Crystal record: W2Mo2TeS3Se4 (Pm)

W2Mo2TeS3Se4 was derived from WMoS2Se2 (Pm; itself made from WSe2 by substitution) by replacing 25% of the S by Te in an ordered pattern.

Structure relaxed by r2SCAN+D3(BJ) in the program VASP. Relaxed separately: PBE+D3(BJ) (GPAW) and the machine-learned potential PET-OMAD-S+D3(BJ).

Computing times, on virtual CPUs of a shared server
Method | k-points | One run
r2SCAN+D3(BJ) (VASP) | 5×8×2 | not given
r2SCAN+D3(BJ) (GPAW) | 5×8×2 | 6 min on 8 CPUs
PBE+D3(BJ) (GPAW) | 5×8×2 | 1.8 min on 4 CPUs
revTPSS (VASP) | 5×8×2 | not given
PET-OMAD-S+D3(BJ) | n/a | under 1 s on 1 CPU
One run is the wall time to compute the 12-atom cell from scratch, at fixed geometry with those k-points, plus any analysis of its bands, orbitals and charges, which differs between methods.

Spin-orbit coupling is left out of the properties listed below, though the crystal holds Te and W. The formation energy's elemental references include the S8 molecule.

The crystal is monoclinic (Pm). Its primitive cell in extended XYZ format, in Å:
12
Lattice="5.6624 0 0.0098 0 3.2775 0 0.0145 0 13.0158" pbc="T T T"
Te 1.805 1.639 11.574
S 1.829 1.639 8.154
S 1.03 0 1.819
S 3.847 1.639 4.815
Se 1.032 0 5.007
Se 4.65 0 11.301
Se 4.644 0 7.96
Se 3.869 1.639 1.618
Mo 0.881 0 9.636
Mo 4.795 0 3.319
W 1.979 1.639 3.312
W 3.699 1.639 9.639

Property | Method and value
Band gap (eV) | r2SCAN+D3(BJ) gives 0.85, PBE+D3(BJ) gives 0.64
Formation energy (eV/atom) | r2SCAN+D3(BJ) gives −0.734, PBE+D3(BJ) gives −0.696, PET-OMAD-S+D3(BJ) gives −0.726
Volume per atom (Å³) | r2SCAN+D3(BJ) gives 20.13, PBE+D3(BJ) gives 19.35, PET-OMAD-S+D3(BJ) gives 18.38
Bulk modulus (GPa) | PET-OMAD-S+D3(BJ) gives 69

In r2SCAN+D3(BJ) the gap is indirect; the valence edge is mainly Mo d and W d; the conduction edge is mainly Mo d and W d.

At 0 K, PET-OMAD-S+D3(BJ) finds no imaginary vibration in a supercell of 24 atoms. Its r2SCAN+D3(BJ) energy of mixing from WMoS2Se2 and WMoTe2Se2 in the Pm structure is +10 meV/atom.